Relaxed structures: CdS

In CdS, one S atom in 24 (site 4 of 6) was replaced by P, As or Se. All runs used one cell of 48 atoms, in which the atoms and the lattice relaxed.

CdS (Cm), relaxed in r2SCAN+D4:
{"group": "Cm", "cell": {"a": 7.176, "b": 4.143, "c": 20.403, "beta": 96.73}, "sites": [["Cd", "2a", 0, 0, 0], ["Cd", "2a", 0.1111, 0.5, 0.8332], ["Cd", "2a", 0.1666, 0, 0.5], ["Cd", "2a", 0.2779, 0.5, 0.3335], ["Cd", "2a", 0.3889, 0.5, 0.6668], ["Cd", "2a", 0.389, 0, 0.1667], ["S", "2a", 0.0693, 0.5, 0.7081], ["S", "2a", 0.125, 0, 0.3748], ["S", "2a", 0.2361, 0.5, 0.2082], ["S", "2a", 0.3471, 0.5, 0.5415], ["S", "2a", 0.3472, 0, 0.0415], ["S", "2a", 0.4583, 0.5, 0.8748]]}

P substituting for S (site 4 of 6) in CdS (Cm), 1 in 24, spin-polarized, relaxed in r2SCAN:
48
Lattice="4.1498 7.1877 0 4.149 -7.1872 0.0005 -4.1505 2.3963 -20.4422" pbc="T T T"
Cd -0.002 -4.787 -20.424
Cd -2.073 -1.199 -20.424
Cd 2.07 -1.199 -20.424
S -0.001 -2.395 -19.563
S -2.07 1.202 -19.582
S 2.068 1.202 -19.582
S -0.001 4.786 -19.582
Cd -0.001 -2.395 -17.025
Cd -2.072 1.2 -17.038
Cd 2.071 1.2 -17.038
Cd 0 4.788 -17.038
S -0.001 0.001 -16.176
S -2.075 3.594 -16.176
S 2.074 3.594 -16.176
S 0 7.188 -16.187
Cd 2.068 -3.59 -13.632
Cd 0 -0.007 -13.633
Cd 4.149 0 -13.643
Cd 2.081 3.597 -13.633
S 2.078 -1.196 -12.776
S 0 2.396 -12.805
S 4.149 2.392 -12.776
S 2.072 5.992 -12.776
Cd -0.001 2.396 -10.271
Cd 2.079 -1.194 -10.229
Cd 4.149 2.391 -10.229
Cd 2.069 5.993 -10.23
S 2.085 -3.599 -9.394
S -0.001 0.013 -9.394
S 2.063 3.588 -9.394
S 4.149 0.001 -9.347
Cd 2.045 -3.577 -6.847
Cd -0.001 -0.033 -6.847
Cd 4.148 0.001 -6.79
Cd 2.103 3.611 -6.847
S 4.148 -2.41 -5.965
S 2.06 1.206 -5.965
S 6.236 1.206 -5.965
P 4.148 4.793 -5.932
Cd 4.149 -2.412 -3.401
Cd 2.059 1.207 -3.401
Cd 6.238 1.207 -3.401
Cd 4.149 4.792 -3.433
S 4.149 0.001 -2.574
S 2.078 -3.595 -2.521
S 0 0.004 -2.521
S 2.071 3.592 -2.521
Cd 4.149 0 -0.022

P substituting for S (site 4 of 6) in CdS (Cm), 1 in 24, spin-polarized, relaxed in PBEsol:
48
Lattice="4.112 7.1222 0 4.1084 -7.1201 0.0011 -4.1122 2.3742 -20.2547" pbc="T T T"
Cd -0.004 -4.742 -20.237
Cd -2.055 -1.188 -20.238
Cd 2.049 -1.187 -20.237
S -0.003 -2.372 -19.384
S -2.051 1.191 -19.403
S 2.047 1.192 -19.403
S -0.001 4.742 -19.403
Cd -0.002 -2.373 -16.868
Cd -2.053 1.189 -16.882
Cd 2.051 1.19 -16.881
Cd 0 4.745 -16.882
S -0.001 0.001 -16.027
S -2.055 3.56 -16.028
S 2.054 3.561 -16.027
S 0.001 7.122 -16.037
Cd 2.047 -3.556 -13.507
Cd 0 -0.007 -13.507
Cd 4.11 0.001 -13.516
Cd 2.062 3.565 -13.507
S 2.058 -1.184 -12.657
S 0.001 2.374 -12.689
S 4.111 2.371 -12.657
S 2.053 5.937 -12.657
Cd -0.001 2.374 -10.178
Cd 2.058 -1.183 -10.132
Cd 4.109 2.37 -10.132
Cd 2.051 5.938 -10.133
S 2.064 -3.566 -9.304
S -0.002 0.015 -9.305
S 4.108 0.002 -9.258
S 2.042 3.555 -9.305
Cd 2.018 -3.539 -6.78
Cd -0.001 -0.038 -6.78
Cd 2.089 3.581 -6.78
Cd 4.108 0.002 -6.725
S 4.107 -2.388 -5.912
S 2.039 1.197 -5.912
S 6.178 1.198 -5.912
P 4.108 4.75 -5.879
Cd 4.109 -2.389 -3.374
Cd 2.04 1.197 -3.375
Cd 6.179 1.197 -3.374
Cd 4.11 4.749 -3.405
S 4.11 0.001 -2.551
S 2.056 -3.561 -2.499
S -0.001 0.003 -2.499
S 2.053 3.56 -2.499
Cd 4.11 0.001 -0.024

P substituting for S (site 4 of 6) in CdS (Cm), 1 in 24, spin-polarized, relaxed in r2SCAN+D4:
48
Lattice="4.1335 7.1594 0 4.1327 -7.159 0.0005 -4.1343 2.3869 -20.3684" pbc="T T T"
Cd -0.001 -4.769 -20.349
Cd -2.065 -1.194 -20.349
Cd 2.062 -1.194 -20.349
S -0.001 -2.386 -19.492
S -2.061 1.197 -19.511
S 2.059 1.198 -19.511
S -0.001 4.766 -19.511
Cd -0.001 -2.386 -16.963
Cd -2.064 1.196 -16.977
Cd 2.062 1.196 -16.976
Cd -0.001 4.769 -16.977
S -0.001 0.001 -16.117
S -2.067 3.58 -16.117
S 2.066 3.58 -16.117
S 0 7.16 -16.129
Cd 2.059 -3.575 -13.583
Cd 0 -0.007 -13.583
Cd 4.133 0 -13.595
Cd 2.073 3.584 -13.583
S 0 2.387 -12.76
S 2.07 -1.191 -12.729
S 4.133 2.382 -12.729
S 2.063 5.969 -12.729
Cd 2.071 -1.189 -10.192
Cd -0.001 2.387 -10.236
Cd 4.132 2.381 -10.192
Cd 2.06 5.97 -10.193
S 2.077 -3.585 -9.36
S -0.001 0.014 -9.36
S 2.055 3.574 -9.36
S 4.132 0.001 -9.31
Cd 2.036 -3.562 -6.823
Cd -0.001 -0.033 -6.823
Cd 4.132 0.001 -6.764
Cd 2.095 3.597 -6.823
S 4.132 -2.402 -5.944
S 2.051 1.202 -5.944
S 6.213 1.202 -5.944
P 4.132 4.774 -5.909
Cd 4.133 -2.404 -3.39
Cd 2.051 1.202 -3.391
Cd 6.215 1.202 -3.39
Cd 4.133 4.773 -3.419
S 4.133 0 -2.567
S 2.069 -3.581 -2.511
S 0 0.003 -2.511
S 2.064 3.578 -2.511
Cd 4.133 0 -0.026

As substituting for S (site 4 of 6) in CdS (Cm), 1 in 24, spin-polarized, relaxed in r2SCAN:
48
Lattice="4.1555 7.1975 0 4.154 -7.1966 0.0006 -4.156 2.3995 -20.4817" pbc="T T T"
Cd -0.002 -4.788 -20.443
Cd -2.071 -1.203 -20.444
Cd 2.068 -1.203 -20.443
S -0.002 -2.398 -19.58
S -2.071 1.204 -19.615
S 2.069 1.205 -19.615
S -0.001 4.79 -19.615
Cd -2.074 1.202 -17.069
Cd 2.073 1.203 -17.069
Cd 0 4.794 -17.069
Cd -0.001 -2.398 -17.044
S -0.001 0.002 -16.207
S -2.076 3.598 -16.208
S 2.076 3.598 -16.207
S 0 7.197 -16.221
Cd 2.067 -3.593 -13.664
Cd 0 -0.011 -13.664
Cd 4.155 0.001 -13.677
Cd 2.087 3.604 -13.664
S 0 2.399 -12.857
S 2.082 -1.197 -12.806
S 4.155 2.394 -12.806
S 2.073 6 -12.807
Cd 2.084 -1.194 -10.258
Cd -0.001 2.4 -10.33
Cd 4.154 2.391 -10.258
Cd 2.069 6.003 -10.258
S 2.093 -3.607 -9.439
S -0.001 0.02 -9.439
S 4.154 0.001 -9.368
S 2.06 3.59 -9.439
Cd 2.096 -3.609 -6.898
Cd -0.001 0.023 -6.898
Cd 2.058 3.588 -6.898
Cd 4.153 0.001 -6.81
S 4.153 -2.409 -5.972
S 2.067 1.206 -5.972
S 6.24 1.206 -5.972
As 4.154 4.799 -5.92
Cd 4.154 -2.415 -3.401
Cd 2.062 1.209 -3.402
Cd 6.246 1.209 -3.401
Cd 4.155 4.799 -3.341
S 4.154 0.001 -2.577
S 2.094 -3.608 -2.502
S 0 0.02 -2.502
S 2.06 3.589 -2.502
Cd 4.155 0.001 -0.022

As substituting for S (site 4 of 6) in CdS (Cm), 1 in 24, spin-polarized, relaxed in PBEsol:
48
Lattice="4.1167 7.1303 0 4.1142 -7.1289 0.001 -4.1174 2.3772 -20.2951" pbc="T T T"
Cd -0.003 -4.742 -20.258
Cd -2.052 -1.192 -20.258
Cd 2.047 -1.191 -20.258
S -0.002 -2.375 -19.401
S -2.052 1.193 -19.437
S 2.048 1.194 -19.436
S -0.001 4.746 -19.437
Cd -0.002 -2.376 -16.889
Cd -2.055 1.191 -16.914
Cd 2.053 1.192 -16.914
Cd -0.001 4.75 -16.914
S -0.001 0.002 -16.06
S -2.057 3.564 -16.06
S 2.056 3.565 -16.06
S 0 7.13 -16.073
Cd 4.115 0.001 -13.552
Cd 2.046 -3.558 -13.54
Cd 0 -0.012 -13.54
Cd 2.068 3.571 -13.54
S 2.062 -1.185 -12.688
S 0 2.377 -12.742
S 4.116 2.372 -12.688
S 2.054 5.944 -12.689
Cd 2.064 -1.183 -10.162
Cd -0.001 2.377 -10.238
Cd 4.114 2.369 -10.162
Cd 2.05 5.947 -10.163
S 2.073 -3.573 -9.351
S -0.002 0.021 -9.352
S 2.039 3.556 -9.352
S 4.114 0.002 -9.28
Cd 2.073 -3.574 -6.834
Cd -0.001 0.021 -6.834
Cd 2.039 3.555 -6.834
Cd 4.114 0.002 -6.746
S 4.113 -2.385 -5.917
S 2.047 1.195 -5.917
S 6.181 1.196 -5.917
As 4.114 4.755 -5.866
Cd 4.114 -2.392 -3.372
Cd 2.043 1.197 -3.373
Cd 6.187 1.198 -3.372
Cd 4.116 4.754 -3.31
S 4.115 0.001 -2.553
S 2.074 -3.574 -2.479
S -0.001 0.02 -2.48
S 2.041 3.556 -2.48
Cd 4.115 0.001 -0.022

As substituting for S (site 4 of 6) in CdS (Cm), 1 in 24, spin-polarized, relaxed in r2SCAN+D4:
48
Lattice="4.1388 7.1686 0 4.1371 -7.1676 0.0007 -4.1392 2.3898 -20.4067" pbc="T T T"
Cd -0.002 -4.769 -20.368
Cd -2.063 -1.199 -20.368
Cd 2.059 -1.198 -20.368
S -0.002 -2.389 -19.507
S -2.062 1.2 -19.544
S 2.059 1.201 -19.543
S -0.001 4.77 -19.544
Cd -0.001 -2.389 -16.981
Cd -2.065 1.198 -17.008
Cd 2.064 1.198 -17.007
Cd 0 4.774 -17.008
S 0 7.169 -16.164
S -0.001 0.002 -16.147
S -2.068 3.583 -16.148
S 2.067 3.584 -16.147
Cd 2.058 -3.578 -13.614
Cd 0 -0.012 -13.614
Cd 4.138 0.001 -13.629
Cd 2.08 3.59 -13.614
S 2.074 -1.191 -12.759
S 0 2.389 -12.812
S 4.138 2.384 -12.759
S 2.064 5.977 -12.759
Cd -0.001 2.39 -10.294
Cd 2.077 -1.189 -10.22
Cd 4.137 2.38 -10.22
Cd 2.06 5.979 -10.22
S 2.084 -3.593 -9.405
S -0.001 0.02 -9.405
S 2.051 3.575 -9.405
S 4.137 0.001 -9.33
Cd 2.087 -3.594 -6.873
Cd -0.001 0.022 -6.874
Cd 2.05 3.574 -6.874
Cd 4.137 0.001 -6.781
S 4.136 -2.4 -5.949
S 2.057 1.202 -5.95
S 6.216 1.202 -5.949
As 4.137 4.78 -5.897
Cd 4.137 -2.406 -3.39
Cd 2.053 1.204 -3.39
Cd 6.222 1.205 -3.39
Cd 4.138 4.779 -3.327
S 4.137 0.001 -2.57
S 2.085 -3.594 -2.491
S 0 0.02 -2.491
S 2.052 3.575 -2.491
Cd 4.138 0.001 -0.026

Se substituting for S (site 4 of 6) in CdS (Cm), 1 in 24, relaxed in r2SCAN:
48
Lattice="4.1663 7.2163 0 4.1659 -7.2161 0.0004 -4.1672 2.4059 -20.3796" pbc="T T T"
Cd -0.001 -4.804 -20.354
Cd -2.079 -1.205 -20.354
Cd 2.076 -1.205 -20.354
S -0.001 -2.405 -19.508
S -2.081 1.205 -19.528
S 2.079 1.205 -19.527
S -0.001 4.808 -19.528
Cd -0.001 -2.405 -16.964
Cd -2.082 1.204 -16.979
Cd 2.081 1.204 -16.979
Cd 0 4.81 -16.979
S 0 0.001 -16.135
S -2.083 3.608 -16.135
S 2.082 3.608 -16.135
S 0 7.216 -16.14
Cd 2.077 -3.605 -13.588
Cd 0 -0.006 -13.588
Cd 4.166 0 -13.591
Cd 2.089 3.611 -13.588
S 0 2.405 -12.777
S 2.085 -1.202 -12.747
S 4.166 2.403 -12.747
S 2.081 6.015 -12.747
Cd 2.086 -1.2 -10.197
Cd -0.001 2.406 -10.24
Cd 4.166 2.402 -10.197
Cd 2.08 6.016 -10.197
S 2.092 -3.613 -9.375
S -0.001 0.011 -9.376
S 2.073 3.603 -9.376
S 4.165 0.001 -9.342
Cd 2.135 -3.638 -6.832
Cd 4.165 0.001 -6.791
Cd -0.001 0.062 -6.832
Cd 2.029 3.578 -6.832
S 4.165 -2.402 -5.945
S 2.085 1.202 -5.945
S 6.246 1.202 -5.945
Se 4.165 4.812 -5.934
Cd 4.166 -2.408 -3.394
Cd 2.08 1.204 -3.394
Cd 6.251 1.204 -3.394
Cd 4.166 4.811 -3.295
S 4.166 0 -2.554
S 2.097 -3.616 -2.521
S 0 0.017 -2.521
S 2.068 3.6 -2.521
Cd 4.166 0 -0.002

Se substituting for S (site 4 of 6) in CdS (Cm), 1 in 24, relaxed in PBEsol:
48
Lattice="4.128 7.1498 0 4.1274 -7.1495 0.0006 -4.1291 2.3839 -20.1983" pbc="T T T"
Cd -0.002 -4.759 -20.173
Cd -2.06 -1.194 -20.173
Cd 2.056 -1.194 -20.173
S -2.063 1.194 -19.353
S 2.06 1.194 -19.353
S -0.001 4.764 -19.353
S -0.002 -2.382 -19.334
Cd -0.001 -2.383 -16.814
Cd -2.064 1.193 -16.828
Cd 2.062 1.193 -16.828
Cd -0.001 4.766 -16.828
S -0.001 0.002 -15.992
S -2.063 3.575 -15.992
S 2.062 3.575 -15.992
S 0 7.15 -15.996
Cd 2.058 -3.572 -13.468
Cd 0 -0.006 -13.468
Cd 4.128 0 -13.471
Cd 2.069 3.578 -13.468
S 0 2.383 -12.664
S 2.065 -1.191 -12.633
S 4.128 2.381 -12.633
S 2.062 5.959 -12.633
Cd 2.066 -1.189 -10.106
Cd -0.001 2.384 -10.149
Cd 4.127 2.381 -10.106
Cd 2.06 5.96 -10.106
S 2.072 -3.58 -9.292
S -0.001 0.011 -9.292
S 4.127 0.001 -9.26
S 2.054 3.57 -9.292
Cd 2.116 -3.605 -6.772
Cd -0.001 0.063 -6.772
Cd 2.009 3.544 -6.772
Cd 4.126 0.001 -6.733
S 4.126 -2.378 -5.891
S 2.066 1.19 -5.891
S 6.187 1.191 -5.891
Se 4.126 4.767 -5.88
Cd 4.127 -2.385 -3.363
Cd 2.061 1.193 -3.364
Cd 6.193 1.193 -3.363
Cd 4.127 4.767 -3.263
S 2.078 -3.583 -2.498
S -0.001 0.017 -2.498
S 4.127 0 -2.53
S 2.049 3.567 -2.498
Cd 4.127 0 -0.002

Se substituting for S (site 4 of 6) in CdS (Cm), 1 in 24, relaxed in r2SCAN+D4:
48
Lattice="4.1502 7.1884 0 4.1498 -7.1882 0.0004 -4.1511 2.3966 -20.302" pbc="T T T"
Cd -0.001 -4.785 -20.276
Cd -2.07 -1.201 -20.276
Cd 2.068 -1.201 -20.276
S -2.073 1.2 -19.453
S 2.071 1.2 -19.453
S -0.001 4.789 -19.453
S -0.001 -2.395 -19.433
Cd -0.001 -2.396 -16.899
Cd -2.074 1.199 -16.915
Cd 2.073 1.199 -16.914
Cd 0 4.791 -16.915
S -0.001 0.002 -16.074
S -2.074 3.594 -16.074
S 2.074 3.594 -16.074
S 0 7.189 -16.079
Cd 2.069 -3.591 -13.536
Cd 0 -0.007 -13.536
Cd 4.15 0 -13.541
Cd 2.081 3.598 -13.536
S 2.077 -1.197 -12.698
S 0 2.396 -12.729
S 4.15 2.394 -12.698
S 2.073 5.992 -12.698
Cd 2.078 -1.196 -10.158
Cd -0.001 2.396 -10.202
Cd 4.149 2.393 -10.158
Cd 2.071 5.993 -10.158
S 2.084 -3.599 -9.34
S -0.001 0.011 -9.341
S 4.149 0.001 -9.306
S 2.065 3.589 -9.341
Cd 2.127 -3.624 -6.807
Cd 4.149 0.001 -6.765
Cd -0.001 0.062 -6.807
Cd 2.021 3.564 -6.807
S 4.149 -2.392 -5.922
S 2.077 1.197 -5.922
S 6.221 1.197 -5.922
Se 4.149 4.793 -5.911
Cd 4.15 -2.398 -3.381
Cd 2.072 1.2 -3.381
Cd 6.227 1.2 -3.381
Cd 4.15 4.792 -3.281
S 2.09 -3.603 -2.511
S 0 0.017 -2.511
S 4.15 0 -2.545
S 2.06 3.586 -2.511
Cd 4.15 0 -0.003
